Relaxed structures: Pd2BC2

Films of Pd2BC2 with (110) faces were cut to different thicknesses. Each has the bulk's composition, and bare surfaces. Indices refer to the conventional cell of the ordered crystal (I4/mmm). The in-plane lattice was held at the bulk's, and all atoms relaxed.

The (110) surface of Pd2BC2 (I4/mmm), 4.1 Å film, relaxed in PBE (VASP):
10
Lattice="7.2092 0 0 -1.1647 3.929 0 0 0 15.0488" pbc="T T F"
C 5.212 1.545 6.517
C 0.833 2.384 6.517
Pd 2.1 0.623 6.622
B -0.582 1.964 6.563
Pd 3.944 3.306 6.622
Pd 4.527 1.342 8.427
Pd 1.518 2.587 8.427
B 0 0 8.486
C 1.415 0.419 8.532
C 4.63 3.51 8.532

The (110) surface of Pd2BC2 (I4/mmm), 6.1 Å film, relaxed in PBE (VASP):
15
Lattice="7.2092 0 0 -1.1647 3.929 0 0 0 17.0977" pbc="T T F"
B -0.582 1.964 6.34
C 5.231 1.551 6.477
C 0.813 2.378 6.477
Pd 1.997 0.592 6.626
Pd 4.048 3.337 6.626
B 0 0 8.549
C 1.408 0.417 8.549
Pd 4.589 1.361 8.549
Pd 1.455 2.568 8.549
C 4.637 3.512 8.549
Pd 1.997 0.592 10.471
Pd 4.048 3.337 10.471
C 5.231 1.551 10.621
C 0.813 2.378 10.621
B -0.582 1.964 10.758

The (110) surface of Pd2BC2 (I4/mmm), 8.2 Å film, relaxed in PBE (VASP):
20
Lattice="7.2092 0 0 -1.1647 3.929 0 0 0 19.1465" pbc="T T F"
C 5.212 1.545 6.485
B -0.582 1.964 6.458
C 0.832 2.384 6.485
Pd 2.062 0.611 6.635
Pd 3.983 3.318 6.635
B 0 0 8.358
C 1.4 0.415 8.525
C 4.644 3.514 8.525
Pd 4.608 1.366 8.583
Pd 1.437 2.563 8.583
Pd 2.019 0.599 10.563
C 5.227 1.549 10.622
C 0.818 2.38 10.622
Pd 4.025 3.33 10.563
B -0.582 1.964 10.788
Pd 4.565 1.353 12.511
Pd 1.479 2.576 12.511
B 0 0 12.688
C 1.415 0.419 12.662
C 4.63 3.51 12.662
